Relaxed structures: HfZrSi2O8

In HfZrSi2O8, a fraction x of the Si atoms was replaced by Ge. Every composition used one cell of 12 atoms with 2 of these sites, and the atoms and the lattice relaxed.

HfZrSiGeO8 (I-4m2), relaxed in PBE (VASP):
{"group": "I-4m2", "cell": {"a": 6.702, "c": 6.161}, "sites": [["Ge", "2c", 0, 0.5, 0.25], ["Hf", "2d", 0, 0.5, 0.75], ["O", "8i", 0, 0.1837, 0.678], ["O", "8i", 0, 0.3123, 0.0518], ["Si", "2b", 0, 0, 0.5], ["Zr", "2a", 0, 0, 0]]}
